Crystal record: BaZnVO4 (I4mm)

This crystal was built from SrCaVO4 (I4mm; itself made from Sr2VO4 by substitution) by replacing Sr by Ba, then replacing Ca by Zn.

The geometry is from LDA (VASP, 520 eV cutoff) under symmetry constraints. Values from the machine-learned potential CHGNet 0.3.0 follow a separate relaxation.

Computing times, on virtual CPUs of a shared server
Method | k-points | One run
LDA (VASP) | 10×10×10 | 2.3 min on 2 CPUs
CHGNet 0.3.0 | n/a | under 1 s on 1 CPU
One run is the wall time to compute the 7-atom cell from scratch, at fixed geometry with those k-points, plus any analysis of its bands, orbitals and charges, which differs between methods.

A machine-learned potential finds that this structure, once disturbed, distorts and gains at least 161 meV per atom. The density of states is a broadened average over interpolated bands, and can be 20% or more from the value at the Fermi level itself.

data_BaZnVO4
_symmetry_space_group_name_H-M 'I4mm'
_symmetry_Int_Tables_number 107
_cell_length_a 3.783
_cell_length_b 3.783
_cell_length_c 13.151
_cell_angle_alpha 90
_cell_angle_beta 90
_cell_angle_gamma 90
loop_
_atom_site_label
_atom_site_fract_x
_atom_site_fract_y
_atom_site_fract_z
O1 0 0 0.1503
O2 0 0 0.8699
O3 0 0.5 0.0133
Zn1 0 0 0.5996
V1 0 0 0.0117
Ba1 0 0 0.3419

Method | Formation energy (eV/atom) | Volume per atom (Å³) | Density of states at E_F (states/eV per atom)
LDA | −2.296 | 13.44 | 0.40
CHGNet 0.3.0 | n/a | 15.03 | n/a

It has no band gap in LDA, and the states at the Fermi level are mainly V d.

At 0 K, CHGNet 0.3.0 finds almost no stiffness against one strain.